Orthorhombic Sc3Mn2CuPb3 from first principles

Sc3Mn2CuPb3 was derived from ScCuGe (P-62m) by replacing Ge by Pb, then replacing 66.7% of the Cu by Mn in an ordered pattern.

How was it computed?
We optimised the atoms and lattice with plane-wave PBEsol in VASP, keeping the symmetry. We then ran r2SCAN (GPAW) on the result. For comparison we relaxed it with the machine-learned potential PET-OMat-S.

Computing times, on virtual CPUs of a shared AMD EPYC server
Method | k-points | One run
PBEsol (VASP) | 5×5×7 | not given
r2SCAN (GPAW) | 5×5×7 | 9.4 min on 8 CPUs
PET-OMat-S | n/a | under 1 s on 1 CPU
PBEsol+DMFT (w2dynamics) | 8×6×6 | not given
One run is the wall time to compute the 9-atom cell from scratch, at fixed geometry with those k-points, plus any analysis of its bands, orbitals and charges, which differs between methods. DMFT's k-points and times are for primitive cells, which can have fewer atoms, and one run covers its bands and all the iterations of its loop.

A machine-learned potential finds that this structure, once disturbed, distorts and gains at least 6 meV per atom. The formation energy's elemental references include antiferromagnetic fcc Mn. The spins were started parallel, and another order may lie lower.

Where are the atoms?
The crystal is orthorhombic (Amm2). Its primitive cell in JSON:
{"lattice_angstrom": [[3.4941, 0.0, 6.0392], [-6.9882, 0.0, 0.0], [0.0, -4.2734, 0.0]], "species": ["Sc", "Sc", "Sc", "Mn", "Mn", "Cu", "Pb", "Pb", "Pb"], "fractional": [[0.441, 0.0054, 0.0], [0.559, 0.5644, 0.0], [0.0, 0.4145, 0.0], [0.7722, 0.0128, 0.5], [0.2278, 0.2406, 0.5], [0.0, 0.7615, 0.5], [0.0, 0.9855, 0.0], [0.3338, 0.6745, 0.5], [0.6662, 0.3408, 0.5]]}

What is known of its stability?
At 0 K, PET-OMat-S finds no imaginary vibration in a supercell of 18 atoms.

What does the calculation predict?
Property | PBEsol | PET-OMat-S | r2SCAN
Formation energy (eV/atom) | −0.115 | −0.109 | n/a
Spin moment per atom (μB) | 0.73 | n/a | 0.84
Volume per atom (Å³) | 20.04 | 21.02 | n/a
Bulk modulus (GPa) | n/a | 69 | n/a

It has no band gap in PBEsol, and the states at the Fermi level are mainly Mn d and Sc d. Dynamical mean-field theory (PBEsol+DMFT in w2dynamics; U = 6 eV and J = 0.76 eV on Mn d) describes the paramagnet at 600 K. Such results depend on U and J. The paramagnet is a bad metal, in which d electrons of Mn scatter too strongly to form quasiparticles, so it has no mass enhancement. It has unscreened d moments of up to 3.4 μB.